Sr4Ni6TeO16 (Fmm2)

The starting structure is that of Sr4Al6SO16 (I-43m), with Al replaced by Ni, and S replaced by Te.

Method
VASP relaxed the atoms and the lattice in PBE+U, with PBE PAW potentials (O, Ni_pv, Sr_sv, Te), a 520 eV cutoff, Gaussian smearing of 0.05 eV, U = 6.2 eV on Ni d and 3×3×3 k-points along the computed cell's own vectors. r2SCAN was run once at that geometry, with no U, from the same starting spins. The spins are collinear and spin–orbit coupling is left out, so no moment has an orbital part. An atom's moment is the part within a sphere round it, so the atoms' moments needn't add up to the cell's. In a test, such moments on V to Ni lay typically 0.2 to 0.4 μB from measured ordered moments. In a test, a search of spin orders like the one below ended with antiparallel spins for three in four known antiferromagnets, and with parallel ones for seven in eight ferromagnets.

Computing times, on virtual CPUs of a shared Intel Xeon server
Method | k-points | Work | Runs | Total CPU time
PBE+U (VASP) | 3×3×3 | 1 cell of 27 atoms, relaxed | 22 | 16 h
r2SCAN (VASP) | 3×3×3 | 1 cell of 27 atoms, fixed geometry | 1 | 2.6 h
A total includes any relaxation, mostly from another method's geometry, and further runs for band edges, spin states, other properties or references, whose cells and meshes can differ.

A machine-learned potential finds that the relaxed structure, once disturbed, distorts and gains about 25 meV per atom or more. The atoms moved far, or the cell changed much in shape, as it relaxed. So its bonds may not be those of the starting structure. The PBE+U formation energy is against the pure elements, each relaxed by the same method but with no U on Ni. It includes the fitted corrections of Wang et al. (2021) that the Materials Project uses: −0.687 eV for each O and −2.541 eV for each Ni. In a test on known compounds, such values lay typically 0.05 eV per atom from measured enthalpies, and over 0.18 in one case of ten. It doesn't show whether the crystal is stable against other compounds.

Results
Net spin moment of the 27-atom cell: PBE+U gives 0.00 μB, r2SCAN gives 0.00 μB
Formation energy: PBE+U gives −1.638 eV/atom
Volume: PBE+U gives 17.49 Å³ per atom

In PBE+U the state given has antiparallel spins that cancel, and a gap at the computed k-points. Its spins started with sizes of 3 μB on Ni. The crystal was first relaxed from a start with parallel spins, and two other patterns of signs were then tried at that geometry. The lower lay 163 meV per atom of Ni below the first state, so it was relaxed in its turn and is the one given. The first had parallel spins, with a net moment of 18.00 μB for this cell. An order that wasn't tried may lie lower. The relaxation kept the symmetry of the atoms and their starting spins. Any distortions of under 0.02 Å were then averaged out. The crystal started in the space group I-43m and ended in Fmm2. That change may belong to this one state at 0 K, and need not be seen in a sample.

Structure
The crystal is orthorhombic (Fmm2). Its 27-atom cell in extended XYZ format, in Å:
27
Lattice="-4.9036 4.9036 4.9147 4.9036 -4.9036 4.9147 4.8984 4.8984 -4.9147" pbc="T T T"
O 4.839 -1.636 1.661
O 0.055 3.22 3.254
O 4.844 1.678 -1.661
O 1.654 1.654 4.986
O 1.631 4.963 1.661
O 1.678 4.844 -1.661
O 3.245 3.245 0.072
O -1.636 4.839 1.661
O -1.631 1.631 4.869
O 3.22 0.055 3.254
O 1.631 -1.631 4.869
O 3.845 3.845 3.808
O 3.847 -3.847 5.911
O -3.847 3.847 5.911
O 1.054 1.054 8.723
O 4.963 1.631 1.661
Ni 4.895 2.445 0.03
Ni -0.003 4.901 2.49
Ni 2.445 4.895 0.03
Ni 0.003 2.453 4.944
Ni 2.453 0.003 4.944
Ni 4.901 -0.003 2.49
Sr 2.392 -2.392 2.44
Sr 2.449 2.449 -2.421
Sr -2.392 2.392 2.44
Sr 2.449 2.449 2.494
Te 0 0 9.776

Spin moments in μB, in the same order of atoms:
PBE+U: −0.01 0.29 0.29 0.00 0.01 −0.29 0.00 0.01 0.00 −0.29 0.00 0.00 0.00 0.00 0.00 −0.01 2.01 2.04 −2.01 2.01 −2.01 −2.04 0.00 0.00 0.00 0.00 0.00
r2SCAN: −0.02 0.35 0.35 0.00 0.02 −0.35 0.00 0.02 0.00 −0.35 0.00 0.00 0.00 0.00 0.00 −0.02 1.73 1.81 −1.73 1.73 −1.73 −1.81 0.00 0.00 0.00 0.00 0.00